Relaxed structures: ZrTaC2

In ZrTaC2, every Ta atom was replaced by Ti or Nb. Each began in the structure of ZrTaC2, and the atoms and the lattice relaxed within its symmetry.

ZrTaC2 (P-3m1), relaxed in r2SCAN (our DFT code):
{"group": "P-3m1", "cell": {"a": 3.238, "c": 15.885}, "sites": [["C", "2c", 0, 0, 0.2625], ["C", "2d", "1/3", "2/3", 0.0873], ["C", "2d", "1/3", "2/3", 0.5797], ["Ta", "1b", 0, 0, 0.5], ["Ta", "2d", "1/3", "2/3", 0.3403], ["Zr", "1a", 0, 0, 0], ["Zr", "2d", "1/3", "2/3", 0.8277]]}

ZrTaC2 (P-3m1), relaxed in LDA (VASP):
{"group": "P-3m1", "cell": {"a": 3.203, "c": 15.714}, "sites": [["C", "2c", 0, 0, 0.2617], ["C", "2d", "1/3", "2/3", 0.0871], ["C", "2d", "1/3", "2/3", 0.58], ["Ta", "1b", 0, 0, 0.5], ["Ta", "2d", "1/3", "2/3", 0.34], ["Zr", "1a", 0, 0, 0], ["Zr", "2d", "1/3", "2/3", 0.8277]]}

ZrTaC2 (P-3m1), relaxed in MS1 (VASP):
{"group": "P-3m1", "cell": {"a": 3.234, "c": 15.853}, "sites": [["C", "2c", 0, 0, 0.2626], ["C", "2d", "1/3", "2/3", 0.0875], ["C", "2d", "1/3", "2/3", 0.5796], ["Ta", "1b", 0, 0, 0.5], ["Ta", "2d", "1/3", "2/3", 0.3408], ["Zr", "1a", 0, 0, 0], ["Zr", "2d", "1/3", "2/3", 0.8272]]}

ZrTaC2 (P-3m1), relaxed in r2SCAN+SOC (our DFT code):
{"group": "P-3m1", "cell": {"a": 3.237, "c": 15.881}, "sites": [["C", "2c", 0, 0, 0.2625], ["C", "2d", "1/3", "2/3", 0.0874], ["C", "2d", "1/3", "2/3", 0.5797], ["Ta", "1b", 0, 0, 0.5], ["Ta", "2d", "1/3", "2/3", 0.3404], ["Zr", "1a", 0, 0, 0], ["Zr", "2d", "1/3", "2/3", 0.8277]]}

ZrTaC2 (P-3m1), relaxed in HSE06 (our DFT code):
{"group": "P-3m1", "cell": {"a": 3.227, "c": 15.815}, "sites": [["C", "2c", 0, 0, 0.262], ["C", "2d", "1/3", "2/3", 0.0872], ["C", "2d", "1/3", "2/3", 0.5799], ["Ta", "1b", 0, 0, 0.5], ["Ta", "2d", "1/3", "2/3", 0.3403], ["Zr", "1a", 0, 0, 0], ["Zr", "2d", "1/3", "2/3", 0.8279]]}

ZrTaC2 (P-3m1), relaxed in HSEsol (our DFT code):
{"group": "P-3m1", "cell": {"a": 3.21, "c": 15.734}, "sites": [["C", "2c", 0, 0, 0.2619], ["C", "2d", "1/3", "2/3", 0.0872], ["C", "2d", "1/3", "2/3", 0.58], ["Ta", "1b", 0, 0, 0.5], ["Ta", "2d", "1/3", "2/3", 0.3404], ["Zr", "1a", 0, 0, 0], ["Zr", "2d", "1/3", "2/3", 0.8278]]}

ZrTaC2 (P-3m1), relaxed in vdW-DF-cx (SIESTA):
{"group": "P-3m1", "cell": {"a": 3.226, "c": 15.826}, "sites": [["C", "2c", 0, 0, 0.2618], ["C", "2d", "1/3", "2/3", 0.0871], ["C", "2d", "1/3", "2/3", 0.5799], ["Ta", "1b", 0, 0, 0.5], ["Ta", "2d", "1/3", "2/3", 0.34], ["Zr", "1a", 0, 0, 0], ["Zr", "2d", "1/3", "2/3", 0.8278]]}

ZrTiC2 (P-3m1), relaxed in PBEsol (our DFT code):
{"group": "P-3m1", "cell": {"a": 3.182, "c": 15.496}, "sites": [["C", "2c", 0, 0, 0.2664], ["C", "2d", "1/3", "2/3", 0.0888], ["C", "2d", "1/3", "2/3", 0.5779], ["Ti", "1b", 0, 0, 0.5], ["Ti", "2d", "1/3", "2/3", 0.3444], ["Zr", "1a", 0, 0, 0], ["Zr", "2d", "1/3", "2/3", 0.8223]]}

ZrTiC2 (P-3m1), relaxed in LDA (VASP):
{"group": "P-3m1", "cell": {"a": 3.166, "c": 15.412}, "sites": [["C", "2c", 0, 0, 0.2669], ["C", "2d", "1/3", "2/3", 0.089], ["C", "2d", "1/3", "2/3", 0.5777], ["Ti", "1b", 0, 0, 0.5], ["Ti", "2d", "1/3", "2/3", 0.3448], ["Zr", "1a", 0, 0, 0], ["Zr", "2d", "1/3", "2/3", 0.8219]]}

ZrTiC2 (P-3m1), relaxed in r2SCAN+SOC (our DFT code):
{"group": "P-3m1", "cell": {"a": 3.21, "c": 15.634}, "sites": [["C", "2c", 0, 0, 0.2659], ["C", "2d", "1/3", "2/3", 0.0887], ["C", "2d", "1/3", "2/3", 0.578], ["Ti", "1b", 0, 0, 0.5], ["Ti", "2d", "1/3", "2/3", 0.3441], ["Zr", "1a", 0, 0, 0], ["Zr", "2d", "1/3", "2/3", 0.8226]]}

ZrTiC2 (P-3m1), relaxed in HSE06 (our DFT code):
{"group": "P-3m1", "cell": {"a": 3.193, "c": 15.566}, "sites": [["C", "2c", 0, 0, 0.2662], ["C", "2d", "1/3", "2/3", 0.0887], ["C", "2d", "1/3", "2/3", 0.5779], ["Ti", "1b", 0, 0, 0.5], ["Ti", "2d", "1/3", "2/3", 0.3439], ["Zr", "1a", 0, 0, 0], ["Zr", "2d", "1/3", "2/3", 0.8228]]}

ZrTiC2 (P-3m1), relaxed in vdW-DF-cx (SIESTA):
{"group": "P-3m1", "cell": {"a": 3.195, "c": 15.559}, "sites": [["C", "2c", 0, 0, 0.2661], ["C", "2d", "1/3", "2/3", 0.0887], ["C", "2d", "1/3", "2/3", 0.578], ["Ti", "1b", 0, 0, 0.5], ["Ti", "2d", "1/3", "2/3", 0.3441], ["Zr", "1a", 0, 0, 0], ["Zr", "2d", "1/3", "2/3", 0.8226]]}

ZrNbC2 (P-3m1), relaxed in r2SCAN (our DFT code):
{"group": "P-3m1", "cell": {"a": 3.248, "c": 15.905}, "sites": [["C", "2c", 0, 0, 0.2608], ["C", "2d", "1/3", "2/3", 0.087], ["C", "2d", "1/3", "2/3", 0.5801], ["Nb", "1b", 0, 0, 0.5], ["Nb", "2d", "1/3", "2/3", 0.3401], ["Zr", "1a", 0, 0, 0], ["Zr", "2d", "1/3", "2/3", 0.8278]]}

ZrNbC2 (P-3m1), relaxed in PBEsol (our DFT code):
{"group": "P-3m1", "cell": {"a": 3.222, "c": 15.783}, "sites": [["C", "2c", 0, 0, 0.2607], ["C", "2d", "1/3", "2/3", 0.0869], ["C", "2d", "1/3", "2/3", 0.5802], ["Nb", "1b", 0, 0, 0.5], ["Nb", "2d", "1/3", "2/3", 0.3402], ["Zr", "1a", 0, 0, 0], ["Zr", "2d", "1/3", "2/3", 0.8276]]}

ZrNbC2 (P-3m1), relaxed in LDA (VASP):
{"group": "P-3m1", "cell": {"a": 3.215, "c": 15.752}, "sites": [["C", "2c", 0, 0, 0.2595], ["C", "2d", "1/3", "2/3", 0.0866], ["C", "2d", "1/3", "2/3", 0.5805], ["Nb", "1b", 0, 0, 0.5], ["Nb", "2d", "1/3", "2/3", 0.3395], ["Zr", "1a", 0, 0, 0], ["Zr", "2d", "1/3", "2/3", 0.828]]}

ZrNbC2 (P-3m1), relaxed in MS1 (VASP):
{"group": "P-3m1", "cell": {"a": 3.244, "c": 15.883}, "sites": [["C", "2c", 0, 0, 0.261], ["C", "2d", "1/3", "2/3", 0.0871], ["C", "2d", "1/3", "2/3", 0.58], ["Nb", "1b", 0, 0, 0.5], ["Nb", "2d", "1/3", "2/3", 0.3405], ["Zr", "1a", 0, 0, 0], ["Zr", "2d", "1/3", "2/3", 0.8275]]}

ZrNbC2 (P-3m1), relaxed in r2SCAN+SOC (our DFT code):
{"group": "P-3m1", "cell": {"a": 3.248, "c": 15.905}, "sites": [["C", "2c", 0, 0, 0.2608], ["C", "2d", "1/3", "2/3", 0.087], ["C", "2d", "1/3", "2/3", 0.5801], ["Nb", "1b", 0, 0, 0.5], ["Nb", "2d", "1/3", "2/3", 0.3402], ["Zr", "1a", 0, 0, 0], ["Zr", "2d", "1/3", "2/3", 0.8277]]}

ZrNbC2 (P-3m1), relaxed in HSE06 (our DFT code):
{"group": "P-3m1", "cell": {"a": 3.231, "c": 15.802}, "sites": [["C", "2c", 0, 0, 0.2612], ["C", "2d", "1/3", "2/3", 0.0871], ["C", "2d", "1/3", "2/3", 0.5802], ["Nb", "1b", 0, 0, 0.5], ["Nb", "2d", "1/3", "2/3", 0.3408], ["Zr", "1a", 0, 0, 0], ["Zr", "2d", "1/3", "2/3", 0.8275]]}

ZrNbC2 (P-3m1), relaxed in HSEsol (our DFT code):
{"group": "P-3m1", "cell": {"a": 3.215, "c": 15.725}, "sites": [["C", "2c", 0, 0, 0.2612], ["C", "2d", "1/3", "2/3", 0.0871], ["C", "2d", "1/3", "2/3", 0.5802], ["Nb", "1b", 0, 0, 0.5], ["Nb", "2d", "1/3", "2/3", 0.3408], ["Zr", "1a", 0, 0, 0], ["Zr", "2d", "1/3", "2/3", 0.8275]]}

ZrNbC2 (P-3m1), relaxed in vdW-DF-cx (SIESTA):
{"group": "P-3m1", "cell": {"a": 3.233, "c": 15.835}, "sites": [["C", "2c", 0, 0, 0.2604], ["C", "2d", "1/3", "2/3", 0.0868], ["C", "2d", "1/3", "2/3", 0.5802], ["Nb", "1b", 0, 0, 0.5], ["Nb", "2d", "1/3", "2/3", 0.3401], ["Zr", "1a", 0, 0, 0], ["Zr", "2d", "1/3", "2/3", 0.8276]]}
